Relaxed structures: YSc4AlN6

In YSc4AlN6, one Sc atom in 16 (site 1 of 2) was replaced by Sr or Hf. All runs used one cell of 48 atoms, in which the atoms and the lattice relaxed.

YSc4AlN6 (C2/m), relaxed in HSE06:
{"group": "C2/m", "cell": {"a": 10.017, "b": 4.541, "c": 6.365, "beta": 108.25}, "sites": [["Al", "2c", 0, 0, 0.5], ["N", "2b", 0, 0.5, 0], ["N", "2d", 0, 0.5, 0.5], ["N", "4i", 0.166, 0, 0.3476], ["N", "4i", 0.1663, 0, 0.8165], ["Sc", "4i", 0.1641, 0.5, 0.8229], ["Sc", "4i", 0.1683, 0.5, 0.3387], ["Y", "2a", 0, 0, 0]]}

Sr substituting for Sc (site 1 of 2) in YSc4AlN6 (C2/m), 1 in 16, relaxed in r2SCAN:
48
Lattice="2.0058 4.5874 -6.1167 2.0058 -4.5874 -6.1167 -10.0827 0 -0.0179" pbc="T T T"
Y -6.073 0 -12.237
Sc -3.035 0 -11.173
N 1.925 0 -11.207
Sc -0.009 0 -10.168
N -5.138 0 -10.098
N -2.103 0 -9.319
N -7.055 -2.28 -9.186
N -7.055 2.28 -9.186
Al -7.026 0 -9.102
N -4.012 -2.3 -8.261
N 1.222 0 -8.346
N -4.012 2.3 -8.261
Sc 1 -2.332 -8.186
Sc -4.045 0 -8.215
Sc 1 2.332 -8.186
N -1.033 -2.45 -7.35
N -1.033 2.45 -7.35
N -6.035 0 -7.263
Sc -6.055 -2.297 -7.207
Sc -6.055 2.297 -7.207
Sr -0.959 0 -7.149
Y -3.037 -2.295 -6.117
N 1.973 -2.292 -6.122
Y -8.064 0 -6.122
Y -3.037 2.295 -6.117
N 1.973 2.292 -6.122
N -3.187 0 -6.039
N -5.124 -2.297 -5.066
Sc -5.059 0 -5.061
N -5.124 2.297 -5.066
Sc 0.025 -2.328 -4.963
Sc 0.025 2.328 -4.963
N 0.048 0 -4.812
Sc -7.045 -2.292 -4.051
Sc -7.045 2.292 -4.051
N -2.033 -2.283 -4.013
N -7.093 0 -4.005
Sc -2.025 0 -4.017
N -2.033 2.283 -4.013
Al -9.064 0 -3.076
N -4.066 0 -3.093
Al -4.035 -2.219 -3.031
Al -4.035 2.219 -3.031
Sc -6.063 0 -2.089
N -0.97 0 -2.11
N -8.074 0 -1.194
Sc -3.028 0 -1.059
N -5.091 0 -0.01

Sr substituting for Sc (site 1 of 2) in YSc4AlN6 (C2/m), 1 in 16, relaxed in PBEsol:
48
Lattice="1.999 4.5565 -6.0723 1.999 -4.5565 -6.0723 -10.0333 0 -0.0127" pbc="T T T"
Y -6.033 0 -12.145
Sc -3.025 0 -11.102
N 1.935 0 -11.106
Sc -0.008 0 -10.096
N -5.098 0 -10.028
N -2.09 0 -9.247
N -7.017 -2.27 -9.117
Al -7.001 0 -9.064
N -7.017 2.27 -9.117
N 1.207 0 -8.28
N -4.002 -2.281 -8.191
N -4.002 2.281 -8.191
Sc 1.007 -2.314 -8.124
Sc -4.027 0 -8.147
Sc 1.007 2.314 -8.124
N -1.011 -2.431 -7.271
N -1.011 2.431 -7.271
N -5.997 0 -7.191
Sc -6.017 -2.277 -7.147
Sr -0.953 0 -7.096
Sc -6.017 2.277 -7.147
Y -3.017 -2.279 -6.072
N 1.972 -2.276 -6.078
Y -8.021 0 -6.075
Y -3.017 2.279 -6.072
N 1.972 2.276 -6.078
N -3.168 0 -5.989
N -5.09 -2.283 -5.018
Sc -5.038 0 -5.019
N -5.09 2.283 -5.018
Sc 0.019 -2.307 -4.942
Sc 0.019 2.307 -4.942
N 0.044 0 -4.789
Sc -7.015 -2.276 -4.02
N -2.019 -2.271 -3.983
N -7.048 0 -3.974
Sc -2.022 0 -3.989
Sc -7.015 2.276 -4.02
N -2.019 2.271 -3.983
N -4.042 0 -3.062
Al -4.018 -2.225 -3.028
Al -9.017 0 -3.046
Al -4.018 2.225 -3.028
Sc -6.025 0 -2.065
N -0.973 0 -2.09
N -8.024 0 -1.162
Sc -3.007 0 -1.051
N -5.061 0 -0.007

Sr substituting for Sc (site 1 of 2) in YSc4AlN6 (C2/m), 1 in 16, relaxed in HSE06:
48
Lattice="2.0061 4.5803 -6.0874 2.0061 -4.5803 -6.0874 -10.0684 0 -0.0125" pbc="T T T"
Y -6.057 0 -12.178
N -1.061 0 -12.179
Sc -3.027 0 -11.123
N 1.948 0 -11.121
N -5.122 0 -10.051
Sc -0.009 0 -10.122
N -2.094 0 -9.27
N -7.04 -2.284 -9.137
Al -7.031 0 -9.084
N -7.04 2.284 -9.137
N 1.221 0 -8.304
N -4.009 -2.294 -8.214
Sc -4.044 0 -8.172
N -4.009 2.294 -8.214
Sc 1.001 -2.33 -8.149
Sc 1.001 2.33 -8.149
N -1.012 -2.446 -7.284
N -1.012 2.446 -7.284
Sc -6.049 -2.291 -7.174
N -6.018 0 -7.213
Sc -6.049 2.291 -7.174
Sr -0.962 0 -7.119
Y -3.031 -2.291 -6.09
N 1.983 -2.288 -6.091
Y -8.052 0 -6.092
Y -3.031 2.291 -6.09
N 1.983 2.288 -6.091
N -3.175 0 -5.999
N -5.102 -2.293 -5.017
Sc 0.023 -2.323 -4.954
Sc -5.047 0 -5.031
N -5.102 2.293 -5.017
Sc 0.023 2.323 -4.954
N 0.049 0 -4.796
Sc -7.037 -2.287 -4.031
N -2.028 -2.282 -3.992
N -7.077 0 -3.983
Sc -2.026 0 -4.004
Sc -7.037 2.287 -4.031
N -2.028 2.282 -3.992
Al -9.058 0 -3.059
N -4.054 0 -3.067
Al -4.036 -2.229 -3.031
Al -4.036 2.229 -3.031
Sc -6.054 0 -2.074
N -0.965 0 -2.102
N -8.05 0 -1.165
Sc -3.03 0 -1.06

Hf substituting for Sc (site 1 of 2) in YSc4AlN6 (C2/m), 1 in 16, relaxed in r2SCAN:
48
Lattice="2.002 4.5484 -6.0591 2.002 -4.5484 -6.0591 -10.04 0 -0.01" pbc="T T T"
Y -6.037 0 -12.123
Sc -3.027 0 -11.051
N 1.97 0 -10.993
Sc -0.003 0 -10.081
N -5.077 0 -10.013
Al -6.996 0 -9.108
N -2.01 0 -9.078
N -3.972 -2.279 -8.18
N -3.972 2.279 -8.18
Sc 1.002 -2.285 -8.116
Sc -4.035 0 -8.123
N 0.983 0 -8.143
Sc 1.002 2.285 -8.116
N -0.986 -2.247 -7.178
N -6.006 0 -7.193
N -0.986 2.247 -7.178
Sc -6.035 -2.27 -7.129
Hf -1.014 0 -7.129
Sc -6.035 2.27 -7.129
N -8.036 -2.274 -6.068
Y -3.029 -2.283 -6.057
Y -8.03 0 -6.063
N -2.984 0 -6.098
N -8.036 2.274 -6.068
Y -3.029 2.283 -6.057
N -0.084 0 -5.053
Sc 0.002 -2.278 -4.987
Sc -5.028 0 -4.998
Sc 0.002 2.278 -4.987
N -5.053 -2.265 -4.944
N -5.053 2.265 -4.944
Sc -7.031 -2.27 -4.013
Sc -2 0 -4.01
Sc -7.031 2.27 -4.013
N -2.059 -2.268 -3.95
N -7.096 0 -3.944
N -2.059 2.268 -3.95
Al -4.038 -2.236 -3.052
Al -4.038 2.236 -3.052
N 1.001 -2.268 -3.027
Al -8.987 0 -2.972
N -4.017 0 -3.038
N 1.001 2.268 -3.027
Sc -6.029 0 -2.052
N -0.946 0 -2.122
N -8.002 0 -1.119
Sc -3.017 0 -1.066
N -5.008 0 -0.005

Hf substituting for Sc (site 1 of 2) in YSc4AlN6 (C2/m), 1 in 16, relaxed in PBEsol:
48
Lattice="1.9914 4.5189 -6.0185 1.9914 -4.5189 -6.0185 -9.9894 0 -0.0107" pbc="T T T"
Y -6.006 0 -12.045
Sc -3.02 0 -10.988
N 1.953 0 -10.933
N -5.043 0 -9.952
Sc -0.01 0 -10.017
Al -6.974 0 -9.045
N -1.999 0 -9.017
N -3.959 -2.263 -8.122
Sc 1.001 -2.27 -8.058
Sc -4.011 0 -8.068
N 0.984 0 -8.09
N -3.959 2.263 -8.122
Sc 1.001 2.27 -8.058
Sc -5.998 -2.258 -7.076
N -0.975 -2.233 -7.117
N -5.967 0 -7.129
Hf -1.005 0 -7.075
N -0.975 2.233 -7.117
Sc -5.998 2.258 -7.076
N -2.967 0 -6.053
N -7.996 -2.26 -6.029
Y -3.015 -2.268 -6.017
Y -7.987 0 -6.024
N -7.996 2.26 -6.029
Y -3.015 2.268 -6.017
Sc -0.005 -2.266 -4.959
Sc -5.011 0 -4.974
N -0.072 0 -4.999
Sc -0.005 2.266 -4.959
N -5.033 -2.252 -4.923
N -5.033 2.252 -4.923
Sc -7.001 -2.257 -3.99
Sc -1.999 0 -3.983
Sc -7.001 2.257 -3.99
N -2.043 -2.254 -3.926
N -7.049 0 -3.925
N -2.043 2.254 -3.926
N 0.994 -2.258 -3.008
Al -4.018 -2.224 -3.032
Al -8.959 0 -2.979
N -3.997 0 -3.018
Al -4.018 2.224 -3.032
N 0.994 2.258 -3.008
N -0.954 0 -2.102
Sc -5.996 0 -2.038
N -7.956 0 -1.101
Sc -2.995 0 -1.051
N -4.983 0 -0.005

Hf substituting for Sc (site 1 of 2) in YSc4AlN6 (C2/m), 1 in 16, relaxed in HSE06:
48
Lattice="1.995 4.5385 -6.0414 1.995 -4.5385 -6.0414 -10.0172 0 -0.0141" pbc="T T T"
N -1.01 0 -12.087
Y 3.989 0 -12.078
Sc -3.022 0 -11.023
N 1.96 0 -10.966
Sc -0.009 0 -10.055
N -5.065 0 -9.99
Al -6.987 0 -9.085
N -2.01 0 -9.054
N -3.971 -2.274 -8.156
N -3.971 2.274 -8.156
Sc 0.997 -2.28 -8.093
Sc -4.029 0 -8.104
N 0.978 0 -8.12
Sc 0.997 2.28 -8.093
N -0.985 -2.245 -7.153
N -5.993 0 -7.169
N -0.985 2.245 -7.153
Sc -6.026 -2.266 -7.113
Hf -1.015 0 -7.11
Sc -6.026 2.266 -7.113
N -8.017 -2.27 -6.056
N -2.982 0 -6.077
N -8.017 2.27 -6.056
Y -3.024 -2.279 -6.043
Y -8.014 0 -6.049
Y -3.024 2.279 -6.043
Sc -0.001 -2.274 -4.971
Sc -5.016 0 -4.986
N -0.081 0 -5.032
Sc -0.001 2.274 -4.971
N -5.044 -2.26 -4.935
N -5.044 2.26 -4.935
Sc -7.017 -2.266 -4.005
Sc -1.999 0 -3.999
Sc -7.017 2.266 -4.005
N -2.051 -2.264 -3.943
N -7.076 0 -3.939
N -2.051 2.264 -3.943
N 0.997 -2.264 -3.018
Al -4.03 -2.232 -3.047
Al -8.972 0 -2.975
N -4.009 0 -3.031
Al -4.03 2.232 -3.047
N 0.997 2.264 -3.018
Sc -6.016 0 -2.05
N -0.952 0 -2.113
N -7.984 0 -1.116
Sc -3.011 0 -1.066
